Orthorhombic SrPdF5 from first principles

This crystal was built from CaPdF5 (Immm) by replacing Ca by Sr.

How was it computed?
Structure relaxed by r2SCAN in the program VASP. Relaxed separately: PBEsol (VASP) and the machine-learned potential SevenNet-0.

Computing times, on virtual CPUs of a shared AMD EPYC server
Method | k-points | One run
r2SCAN (VASP) | 11×11×11 | 5.7 min on 16 CPUs
PBEsol (VASP) | 11×11×11 | 4.1 min on 8 CPUs
SevenNet-0 | n/a | under 1 s on 1 CPU
One run is the wall time to compute the 7-atom cell from scratch, at fixed geometry with those k-points, plus any analysis of its bands, orbitals and charges, which differs between methods.

A machine-learned potential finds that this structure, once disturbed, distorts and gains at least 14 meV per atom. The density of states is a broadened average over interpolated bands, and can be 20% or more from the value at the Fermi level itself.

What does the calculation predict?
Method | Formation energy (eV/atom) | Volume per atom (Å³) | Density of states at E_F (states/eV per atom)
r2SCAN | −2.654 | 17.00 | 0.08
PBEsol | −2.425 | 16.79 | 0.09
SevenNet-0 | −2.361 | 17.91 | n/a

It has no band gap in r2SCAN, and the states at the Fermi level are mainly Pd d and F p. PBEsol+DMFT in the program w2dynamics has no result, as its self-consistent loop didn't settle.

What is known of its stability?
At 0 K, SevenNet-0 finds it unstable, with imaginary vibration at the zone centre (down to 32i cm⁻¹).

Where are the atoms?
{"space_group": "Immm (No. 71)", "abc_angstrom": [4.263, 6.496, 8.594], "angles": [90, 90, 90], "sites": [["F", "2d", 0, 0.5, 0], ["F", "4h", 0.5, 0.1971, 0], ["F", "4i", 0, 0, 0.2745], ["Sr", "2a", 0, 0, 0], ["Pd", "2c", 0, 0, 0.5]]}